Relaxed structures: ZrMoSe4

One point defect at a time was put into ZrMoSe4: Zr-on-Mo antisite; O interstitial. The perfect cell has 24 atoms. Its lattice was held, and the atoms relaxed.

A neutral Zr-on-Mo antisite in ZrMoSe4 (P-6m2), 24-atom cell, relaxed in r2SCAN+rVV10:
{"group": "P-6m2", "cell": {"a": 6.998, "c": 13.004}, "sites": [["Mo", "3k", 0.0051, 0.5025, 0.5], ["Se", "2g", 0, 0, 0.133], ["Se", "2i", "2/3", "1/3", 0.3789], ["Se", "6n", 0.1736, 0.3471, 0.3744], ["Se", "6n", 0.5, 0.0001, 0.1329], ["Zr", "1b", 0, 0, 0.5], ["Zr", "1e", "2/3", "1/3", 0], ["Zr", "3j", 0.1666, 0.3333, 0]]}

A neutral Zr-on-Mo antisite in ZrMoSe4 (P-6m2), 24-atom cell, relaxed in rVV10:
{"group": "P-6m2", "cell": {"a": 7.091, "c": 13.0}, "sites": [["Mo", "3k", 0.0048, 0.5024, 0.5], ["Se", "2g", 0, 0, 0.1351], ["Se", "2i", "2/3", "1/3", 0.3766], ["Se", "6n", 0.173, 0.3461, 0.3721], ["Se", "6n", 0.5001, 0.0002, 0.1349], ["Zr", "1b", 0, 0, 0.5], ["Zr", "1e", "2/3", "1/3", 0], ["Zr", "3j", 0.1666, 0.3333, 0]]}

A neutral O interstitial in ZrMoSe4 (P-6m2), 24-atom cell, relaxed in r2SCAN+rVV10:
25
Lattice="6.998 0 0 -3.499 6.0605 0 0 0 13.0038" pbc="T T T"
Zr 1.801 0.89 0.071
Zr 5.119 0.89 0.071
O -0.039 5.688 0.524
Se -0.039 2.36 1.541
Se 3.46 2.145 1.786
Se -2.362 5.226 2.008
Se 2.285 5.226 2.008
Se 1.714 0.973 4.948
Se 5.207 0.973 4.948
Se -0.039 4.002 4.937
Se 3.46 3.973 4.968
Mo -0.039 1.976 6.54
Mo -1.786 5.005 6.539
Mo 1.709 5.005 6.539
Mo 3.46 1.965 6.553
Se 1.709 0.959 8.138
Se 5.211 0.959 8.138
Se -0.039 3.992 8.13
Se 3.46 3.992 8.135
Se -1.898 4.957 11.12
Se 1.821 4.957 11.12
Se -0.039 1.668 11.222
Se 3.46 1.934 11.235
Zr -0.039 3.985 12.51
Zr 3.46 3.942 12.882

A neutral O interstitial in ZrMoSe4 (P-6m2), 24-atom cell, relaxed in rVV10:
25
Lattice="7.0913 0 0 -3.5456 6.1412 0 0 0 12.9999" pbc="T T T"
Zr 1.826 0.908 0.072
Zr 5.186 0.908 0.072
O -0.039 5.77 0.534
Se -0.039 2.398 1.571
Se 3.506 2.182 1.816
Se -2.383 5.303 2.032
Se 2.305 5.303 2.032
Se 1.74 0.981 4.915
Se 5.273 0.981 4.915
Se 3.506 4.013 4.941
Se -0.039 4.05 4.898
Mo -0.039 1.996 6.533
Mo -1.809 5.066 6.533
Mo 1.73 5.066 6.533
Mo 3.506 1.982 6.553
Se 1.73 0.965 8.163
Se 5.282 0.965 8.163
Se -0.039 4.037 8.151
Se 3.506 4.038 8.158
Se -1.92 5.028 11.092
Se 1.842 5.028 11.092
Se -0.039 1.701 11.199
Se 3.506 1.967 11.203
Zr -0.039 4.042 12.513
Zr 3.506 3.998 12.876
